Relaxed structures: Mn2CoSn3

In Mn2CoSn3, every Mn atom was replaced by Fe, Hf or Re. Each began in the structure of Mn2CoSn3, and the atoms and the lattice relaxed within its symmetry.

Mn2CoSn3 (Cmmm), spin-polarized, relaxed in LDA (VASP):
{"group": "Cmmm", "cell": {"a": 5.256, "b": 8.97, "c": 4.314}, "sites": [["Co", "2a", 0, 0, 0], ["Mn", "4e", 0.25, 0.25, 0], ["Sn", "2b", 0, 0.5, 0], ["Sn", "4j", 0, 0.1684, 0.5]]}

Mn2CoSn3 (Cmmm), spin-polarized, relaxed in HSEsol (our DFT code):
{"group": "Cmmm", "cell": {"a": 5.641, "b": 9.217, "c": 4.584}, "sites": [["Co", "2a", 0, 0, 0], ["Mn", "4e", 0.25, 0.25, 0], ["Sn", "2b", 0, 0.5, 0], ["Sn", "4j", 0, 0.1674, 0.5]]}

Mn2CoSn3 (Cmmm), spin-polarized, relaxed in HSE06 (our DFT code):
{"group": "Cmmm", "cell": {"a": 5.737, "b": 9.371, "c": 4.684}, "sites": [["Co", "2a", 0, 0, 0], ["Mn", "4e", 0.25, 0.25, 0], ["Sn", "2b", 0, 0.5, 0], ["Sn", "4j", 0, 0.1679, 0.5]]}

Fe2CoSn3 (Cmmm), spin-polarized, relaxed in LDA (VASP):
{"group": "Cmmm", "cell": {"a": 5.083, "b": 9.162, "c": 4.208}, "sites": [["Co", "2a", 0, 0, 0], ["Fe", "4e", 0.25, 0.25, 0], ["Sn", "2b", 0, 0.5, 0], ["Sn", "4j", 0, 0.1632, 0.5]]}

Fe2CoSn3 (Cmmm), spin-polarized, relaxed in HSE06 (our DFT code):
{"group": "Cmmm", "cell": {"a": 5.373, "b": 9.299, "c": 4.59}, "sites": [["Co", "2a", 0, 0, 0], ["Fe", "4e", 0.25, 0.25, 0], ["Sn", "2b", 0, 0.5, 0], ["Sn", "4j", 0, 0.1681, 0.5]]}

Hf2CoSn3 (Cmmm), unstable to distortion according to a learned potential, relaxed in PBEsol (our DFT code):
{"group": "Cmmm", "cell": {"a": 6.033, "b": 9.852, "c": 4.534}, "sites": [["Co", "2a", 0, 0, 0], ["Hf", "4e", 0.25, 0.25, 0], ["Sn", "2b", 0, 0.5, 0], ["Sn", "4j", 0, 0.1499, 0.5]]}

Hf2CoSn3 (Cmmm), unstable to distortion according to a learned potential, relaxed in LDA (VASP):
{"group": "Cmmm", "cell": {"a": 5.919, "b": 9.882, "c": 4.496}, "sites": [["Co", "2a", 0, 0, 0], ["Hf", "4e", 0.25, 0.25, 0], ["Sn", "2b", 0, 0.5, 0], ["Sn", "4j", 0, 0.148, 0.5]]}

Hf2CoSn3 (Cmmm), unstable to distortion according to a learned potential, relaxed in HSE06 (our DFT code):
{"group": "Cmmm", "cell": {"a": 6.402, "b": 9.492, "c": 4.545}, "sites": [["Co", "2a", 0, 0, 0], ["Hf", "4e", 0.25, 0.25, 0], ["Sn", "2b", 0, 0.5, 0], ["Sn", "4j", 0, 0.156, 0.5]]}

Re2CoSn3 (Cmmm), relaxed in r2SCAN (our DFT code):
{"group": "Cmmm", "cell": {"a": 5.282, "b": 9.73, "c": 4.485}, "sites": [["Co", "2a", 0, 0, 0], ["Re", "4e", 0.25, 0.25, 0], ["Sn", "2b", 0, 0.5, 0], ["Sn", "4j", 0, 0.1536, 0.5]]}

Re2CoSn3 (Cmmm), relaxed in PBEsol (our DFT code):
{"group": "Cmmm", "cell": {"a": 5.255, "b": 9.695, "c": 4.464}, "sites": [["Co", "2a", 0, 0, 0], ["Re", "4e", 0.25, 0.25, 0], ["Sn", "2b", 0, 0.5, 0], ["Sn", "4j", 0, 0.1533, 0.5]]}

Re2CoSn3 (Cmmm), relaxed in LDA (VASP):
{"group": "Cmmm", "cell": {"a": 5.232, "b": 9.658, "c": 4.432}, "sites": [["Co", "2a", 0, 0, 0], ["Re", "4e", 0.25, 0.25, 0], ["Sn", "2b", 0, 0.5, 0], ["Sn", "4j", 0, 0.1528, 0.5]]}

Re2CoSn3 (Cmmm), relaxed in HSEsol (our DFT code):
{"group": "Cmmm", "cell": {"a": 5.218, "b": 9.629, "c": 4.448}, "sites": [["Co", "2a", 0, 0, 0], ["Re", "4e", 0.25, 0.25, 0], ["Sn", "2b", 0, 0.5, 0], ["Sn", "4j", 0, 0.1542, 0.5]]}

Re2CoSn3 (Cmmm), relaxed in HSE06 (our DFT code):
{"group": "Cmmm", "cell": {"a": 5.255, "b": 9.69, "c": 4.492}, "sites": [["Co", "2a", 0, 0, 0], ["Re", "4e", 0.25, 0.25, 0], ["Sn", "2b", 0, 0.5, 0], ["Sn", "4j", 0, 0.1552, 0.5]]}

Re2CoSn3 (Cmmm), held on the lattice of Mn2CoSn3, spin-polarized, relaxed in r2SCAN (our DFT code):
{"group": "Cmmm", "cell": {"a": 5.531, "b": 9.248, "c": 4.537}, "sites": [["Co", "2a", 0, 0, 0], ["Re", "4e", 0.25, 0.25, 0], ["Sn", "2b", 0, 0.5, 0], ["Sn", "4j", 0, 0.1634, 0.5]]}

Re2CoSn3 (Cmmm), held on the lattice of Mn2CoSn3, spin-polarized, relaxed in PBEsol (our DFT code):
{"group": "Cmmm", "cell": {"a": 5.288, "b": 9.038, "c": 4.389}, "sites": [["Co", "2a", 0, 0, 0], ["Re", "4e", 0.25, 0.25, 0], ["Sn", "2b", 0, 0.5, 0], ["Sn", "4j", 0, 0.1575, 0.5]]}

Re2CoSn3 (Cmmm), held on the lattice of Mn2CoSn3, spin-polarized, relaxed in LDA (VASP):
{"group": "Cmmm", "cell": {"a": 5.256, "b": 8.97, "c": 4.314}, "sites": [["Co", "2a", 0, 0, 0], ["Re", "4e", 0.25, 0.25, 0], ["Sn", "2b", 0, 0.5, 0], ["Sn", "4j", 0, 0.1566, 0.5]]}

Re2CoSn3 (Cmmm), held on the lattice of Mn2CoSn3, spin-polarized, relaxed in HSE06 (our DFT code) (doubtful):
{"group": "Cmmm", "cell": {"a": 5.738, "b": 9.371, "c": 4.684}, "sites": [["Co", "2a", 0, 0, 0], ["Re", "4e", 0.25, 0.25, 0], ["Sn", "2b", 0, 0.5, 0], ["Sn", "4j", 0, 0.1656, 0.5]]}
